Relaxed structures: ScSbSe3

Biaxial strain was applied to ScSbSe3 in the (001) plane. Positive strain is tensile. Indices refer to the conventional cell of the ordered crystal (P21/m). The atoms and the rest of the lattice relaxed, so that the only stress is the imposed one.

ScSbSe3 (P21/m), relaxed in rVV10 (our DFT code):
{"group": "P2_1/m", "cell": {"a": 7.092, "b": 3.952, "c": 9.683, "beta": 90.3}, "sites": [["Sb", "2e", 0.422, 0.75, 0.7055], ["Sc", "2e", 0.0672, 0.75, 0.3242], ["Se", "2e", 0.0852, 0.75, 0.836], ["Se", "2e", 0.2233, 0.25, 0.4907], ["Se", "2e", 0.3902, 0.75, 0.1532]]}

ScSbSe3 (P21/m), -0.8% biaxial strain in the (001) plane, relaxed in HSE06+D3 (VASP):
{"group": "P2_1/m", "cell": {"a": 6.933, "b": 3.849, "c": 9.861, "beta": 90.26}, "sites": [["Sb", "2e", 0.4204, 0.75, 0.6998], ["Sc", "2e", 0.0686, 0.75, 0.3302], ["Se", "2e", 0.0888, 0.75, 0.8274], ["Se", "2e", 0.2252, 0.25, 0.4911], ["Se", "2e", 0.3949, 0.75, 0.1631]]}

ScSbSe3 (P21/m), -0.8% biaxial strain in the (001) plane, relaxed in rVV10 (our DFT code):
{"group": "P2_1/m", "cell": {"a": 7.035, "b": 3.921, "c": 9.753, "beta": 90.32}, "sites": [["Sb", "2e", 0.4223, 0.75, 0.7065], ["Sc", "2e", 0.0677, 0.75, 0.3251], ["Se", "2e", 0.0839, 0.75, 0.8361], ["Se", "2e", 0.225, 0.25, 0.491], ["Se", "2e", 0.3886, 0.75, 0.1521]]}

ScSbSe3 (P21/m), -0.8% biaxial strain in the (001) plane, relaxed in r2SCAN+D3(BJ) (our DFT code):
{"group": "P2_1/m", "cell": {"a": 6.942, "b": 3.852, "c": 9.706, "beta": 90.02}, "sites": [["Sb", "2e", 0.4199, 0.25, 0.2969], ["Sc", "2e", 0.0691, 0.25, 0.6731], ["Se", "2e", 0.0862, 0.25, 0.1673], ["Se", "2e", 0.2248, 0.75, 0.5092], ["Se", "2e", 0.395, 0.25, 0.8427]]}

ScSbSe3 (P21/m), +0.8% biaxial strain in the (001) plane, relaxed in HSE06+D3 (VASP):
{"group": "P2_1/m", "cell": {"a": 7.044, "b": 3.911, "c": 9.735, "beta": 90.2}, "sites": [["Sb", "2e", 0.4194, 0.75, 0.6973], ["Sc", "2e", 0.0677, 0.75, 0.3287], ["Se", "2e", 0.0916, 0.75, 0.8267], ["Se", "2e", 0.2214, 0.25, 0.4904], ["Se", "2e", 0.3988, 0.75, 0.166]]}

ScSbSe3 (P21/m), +0.8% biaxial strain in the (001) plane, relaxed in rVV10 (our DFT code):
{"group": "P2_1/m", "cell": {"a": 7.148, "b": 3.984, "c": 9.612, "beta": 90.29}, "sites": [["Sb", "2e", 0.4215, 0.75, 0.7045], ["Sc", "2e", 0.0666, 0.75, 0.3232], ["Se", "2e", 0.0865, 0.75, 0.8361], ["Se", "2e", 0.2216, 0.25, 0.4904], ["Se", "2e", 0.3919, 0.75, 0.1544]]}

ScSbSe3 (P21/m), +0.8% biaxial strain in the (001) plane, relaxed in r2SCAN+D3(BJ) (our DFT code):
{"group": "P2_1/m", "cell": {"a": 7.053, "b": 3.915, "c": 9.571, "beta": 90.07}, "sites": [["Sb", "2e", 0.419, 0.25, 0.2992], ["Sc", "2e", 0.0682, 0.25, 0.6748], ["Se", "2e", 0.0891, 0.25, 0.1676], ["Se", "2e", 0.221, 0.75, 0.5099], ["Se", "2e", 0.3986, 0.25, 0.8402]]}

ScSbSe3 (P21/m), +1.6% biaxial strain in the (001) plane, relaxed in HSE06+D3 (VASP):
{"group": "P2_1/m", "cell": {"a": 7.1, "b": 3.942, "c": 9.662, "beta": 90.11}, "sites": [["Sb", "2e", 0.4186, 0.75, 0.6962], ["Sc", "2e", 0.0673, 0.75, 0.3278], ["Se", "2e", 0.0928, 0.75, 0.8268], ["Se", "2e", 0.2193, 0.25, 0.4899], ["Se", "2e", 0.4012, 0.75, 0.1673]]}

ScSbSe3 (P21/m), +1.6% biaxial strain in the (001) plane, relaxed in rVV10 (our DFT code):
{"group": "P2_1/m", "cell": {"a": 7.205, "b": 4.015, "c": 9.54, "beta": 90.25}, "sites": [["Sb", "2e", 0.421, 0.75, 0.7035], ["Sc", "2e", 0.066, 0.75, 0.3222], ["Se", "2e", 0.0878, 0.75, 0.8362], ["Se", "2e", 0.2197, 0.25, 0.49], ["Se", "2e", 0.3938, 0.75, 0.1555]]}

ScSbSe3 (P21/m), +1.6% biaxial strain in the (001) plane, relaxed in r2SCAN+D3(BJ) (our DFT code):
{"group": "P2_1/m", "cell": {"a": 7.109, "b": 3.946, "c": 9.5, "beta": 90.1}, "sites": [["Sb", "2e", 0.4185, 0.25, 0.3004], ["Sc", "2e", 0.0676, 0.25, 0.6758], ["Se", "2e", 0.0906, 0.25, 0.1675], ["Se", "2e", 0.219, 0.75, 0.5104], ["Se", "2e", 0.4006, 0.25, 0.8388]]}

ScSbSe3 (P21/m), +1.6% biaxial strain in the (001) plane, other dimensions held, relaxed in HSE06+D3 (VASP):
{"group": "P2_1/m", "cell": {"a": 7.1, "b": 3.942, "c": 9.801, "beta": 90.2}, "sites": [["Sb", "2e", 0.4189, 0.75, 0.6947], ["Sc", "2e", 0.067, 0.75, 0.3302], ["Se", "2e", 0.093, 0.75, 0.8229], ["Se", "2e", 0.2195, 0.25, 0.49], ["Se", "2e", 0.4004, 0.75, 0.1707]]}

ScSbSe3 (P21/m), +1.6% biaxial strain in the (001) plane, other dimensions held, relaxed in rVV10 (our DFT code):
{"group": "P2_1/m", "cell": {"a": 7.205, "b": 4.015, "c": 9.683, "beta": 90.3}, "sites": [["Sb", "2e", 0.4213, 0.75, 0.7029], ["Sc", "2e", 0.0658, 0.75, 0.3247], ["Se", "2e", 0.0876, 0.75, 0.8327], ["Se", "2e", 0.22, 0.25, 0.4901], ["Se", "2e", 0.3929, 0.75, 0.1581]]}

ScSbSe3 (P21/m), +1.6% biaxial strain in the (001) plane, other dimensions held, relaxed in r2SCAN+D3(BJ) (our DFT code):
{"group": "P2_1/m", "cell": {"a": 7.11, "b": 3.946, "c": 9.639, "beta": 90.04}, "sites": [["Sb", "2e", 0.4187, 0.25, 0.3014], ["Sc", "2e", 0.0673, 0.25, 0.6735], ["Se", "2e", 0.0905, 0.25, 0.171], ["Se", "2e", 0.2191, 0.75, 0.5102], ["Se", "2e", 0.3999, 0.25, 0.8359]]}
